Computed properties of Lu2VAsS8 (I-4m2)

This crystal was built from LuVS4 (I41/amd; itself made from LaVO4 by substitution) by replacing 50% of the V by As in an ordered pattern.

How was it computed?
VASP relaxed the cell in r2SCAN, with PBE PAW potentials (S, V_sv, As, Lu), a 500 eV cutoff, Gaussian smearing of 0.1 eV. That geometry also served for the hybrid HSEsol (VASP). A copy was also relaxed with PBEsol (VASP) and the machine-learned potential SevenNet-0.

Computing times, on virtual CPUs of a shared server
Method | k-points | One run
r2SCAN (VASP) | 6×6×6 | not given
r2SCAN (GPAW) | 6×6×6 | 16 min on 8 CPUs
PBEsol (VASP) | 6×6×6 | not given
mBJ (VASP) | 6×6×6 | not given
HSEsol (VASP) | 3×3×3 | not given
SevenNet-0 | n/a | under 1 s on 1 CPU
One run is the wall time to compute the 12-atom cell from scratch, at fixed geometry with those k-points, plus any analysis of its bands, orbitals and charges, which differs between methods.

The HSEsol k-mesh misses a band edge, which was reached by a step of 0.29 eV along the r2SCAN bands. The formation energy's elemental references include the S8 molecule.

Where are the atoms?
Tetragonal, I-4m2 (No. 119), with a = 8.807 Å, c = 7.306 Å
S 8i (0, 0.187, 0.314), 8i (0.317, 0, 0.048)
As 2d (1/2, 0, 1/4)
V 2b (0, 0, 1/2)
Lu 2a (0, 0, 0), 2c (0, 1/2, 1/4)

As has 4 S at 2.18 Å.

What does the calculation predict?
Property | r2SCAN | HSEsol | PBEsol | SevenNet-0
Band gap (eV) | 1.03 | 1.70 | 0.67 | n/a
Formation energy (eV/atom) | −1.141 | n/a | −0.973 | −0.906
Volume per atom (Å³) | 23.61 | n/a | 22.95 | 24.03
Bulk modulus (GPa) | n/a | n/a | n/a | 41
Harmonic-mean electron mass (m_e) | 0.814 | n/a | 0.637 | n/a
Harmonic-mean hole mass (m_e) | 1.21 | n/a | 1.13 | n/a

In r2SCAN the gap is nearly direct; the valence edge is mainly S p; the conduction edge is mainly V d.

What is known of its stability?
At 0 K, SevenNet-0 finds it unstable, with imaginary vibration at the zone centre (down to 54i cm⁻¹).